Relaxed structures: Cs6OCl4

A uniaxial stress strained Cs6OCl4 along [11-20]. Positive strain is tensile. The atoms and the rest of the lattice relaxed, so that the only stress is the imposed one.

Cs6OCl4 (R-3c), -1.6% uniaxial strain along [11-20], relaxed in PBEsol:
{"group": "C2/c", "cell": {"a": 13.413, "b": 12.916, "c": 9.414, "beta": 91.38}, "sites": [["Cl", "4e", 0, 0.1353, 0.25], ["Cl", "4e", 0, 0.2508, 0.75], ["Cl", "8f", 0.1927, 0.4421, 0.1358], ["Cs", "8f", 0.0736, 0.3622, 0.4431], ["Cs", "8f", 0.1336, 0.0766, 0.5638], ["Cs", "8f", 0.2446, 0.3113, 0.7871], ["O", "4d", 0.25, 0.25, 0.5]]}

Cs6OCl4 (R-3c), -0.8% uniaxial strain along [11-20], relaxed in PBEsol:
{"group": "C2/c", "cell": {"a": 13.39, "b": 13.021, "c": 9.39, "beta": 91.42}, "sites": [["Cl", "4e", 0, 0.1356, 0.25], ["Cl", "4e", 0, 0.2504, 0.75], ["Cl", "8f", 0.1928, 0.4425, 0.1359], ["Cs", "8f", 0.0736, 0.3619, 0.4436], ["Cs", "8f", 0.1338, 0.0773, 0.5644], ["Cs", "8f", 0.2451, 0.3109, 0.7876], ["O", "4d", 0.25, 0.25, 0.5]]}

Cs6OCl4 (R-3c), +0.8% uniaxial strain along [11-20], relaxed in PBEsol:
{"group": "C2/c", "cell": {"a": 13.346, "b": 13.231, "c": 9.345, "beta": 91.5}, "sites": [["Cl", "4e", 0, 0.1361, 0.25], ["Cl", "4e", 0, 0.2496, 0.75], ["Cl", "8f", 0.1929, 0.4433, 0.1357], ["Cs", "8f", 0.0734, 0.3612, 0.4443], ["Cs", "8f", 0.1342, 0.0787, 0.5655], ["Cs", "8f", 0.2459, 0.3101, 0.7885], ["O", "4d", 0.25, 0.25, 0.5]]}

Cs6OCl4 (R-3c), +1.6% uniaxial strain along [11-20], relaxed in PBEsol:
{"group": "C2/c", "cell": {"a": 13.326, "b": 13.336, "c": 9.323, "beta": 91.53}, "sites": [["Cl", "4e", 0, 0.1363, 0.25], ["Cl", "4e", 0, 0.2492, 0.75], ["Cl", "8f", 0.1929, 0.4436, 0.1355], ["Cs", "8f", 0.0734, 0.3609, 0.4447], ["Cs", "8f", 0.1344, 0.0794, 0.5659], ["Cs", "8f", 0.2463, 0.3098, 0.7889], ["O", "4d", 0.25, 0.25, 0.5]]}

Cs6OCl4 (R-3c), +1.6% uniaxial strain along [11-20], other dimensions held, relaxed in PBEsol:
{"group": "C2/c", "cell": {"a": 13.368, "b": 13.336, "c": 9.368, "beta": 91.46}, "sites": [["Cl", "4e", 0, 0.1366, 0.25], ["Cl", "4e", 0, 0.2494, 0.75], ["Cl", "8f", 0.1931, 0.4436, 0.136], ["Cs", "8f", 0.0737, 0.3608, 0.4448], ["Cs", "8f", 0.1344, 0.0796, 0.5655], ["Cs", "8f", 0.2461, 0.3097, 0.7881], ["O", "4d", 0.25, 0.25, 0.5]]}
